Computed properties of Ca2Pb3Sb3 (P-4m2)

This crystal was modelled from Ca2Pb3Sn3 (P-4m2; itself made from CaSn3 by substitution) by replacing Sn by Sb.

How was it computed?
We optimised the atoms and lattice with plane-wave PBE in VASP, keeping the symmetry. We then ran r2SCAN (VASP) on the result. For comparison we relaxed it with the machine-learned potential PET-OMat-S.

Computing times, on virtual CPUs of a shared server
Method | k-points | One run
PBE (VASP) | 8×8×4 | 3.2 min on 2 CPUs
r2SCAN (VASP) | 8×8×4 | 3.9 min on 4 CPUs
PET-OMat-S | n/a | under 1 s on 1 CPU
One run is the wall time to compute the 8-atom cell from scratch, at fixed geometry with those k-points, plus any analysis of its bands, orbitals and charges, which differs between methods.

The density of states is a broadened average over interpolated bands, and can be 20% or more from the value at the Fermi level itself.

Where are the atoms?
The crystal is tetragonal (P-4m2). Its primitive cell in extended XYZ format, in Å:
8
Lattice="4.846 0 0 0 4.846 0 0 0 10.0067" pbc="T T T"
Ca 0 0 0
Ca 0 0 5.003
Sb 2.423 2.423 0
Sb 2.423 0 2.57
Sb 0 2.423 7.437
Pb 0 2.423 2.45
Pb 2.423 2.423 5.003
Pb 2.423 0 7.556

What does the calculation predict?
Formation energy (eV/atom): PBE gives −0.367, PET-OMat-S gives −0.368
Volume per atom (Å³): PBE gives 29.37, PET-OMat-S gives 29.43
Bulk modulus (GPa): PET-OMat-S gives 40
Density of states within 0.4 eV of E_F (states/eV per atom): PBE gives 0.57, r2SCAN gives 0.52

It has no band gap in PBE, and the states at the Fermi level are mainly Pb p and Sb p.

What is known of its stability?
At 0 K, PET-OMat-S finds no imaginary vibration in a supercell of 32 atoms.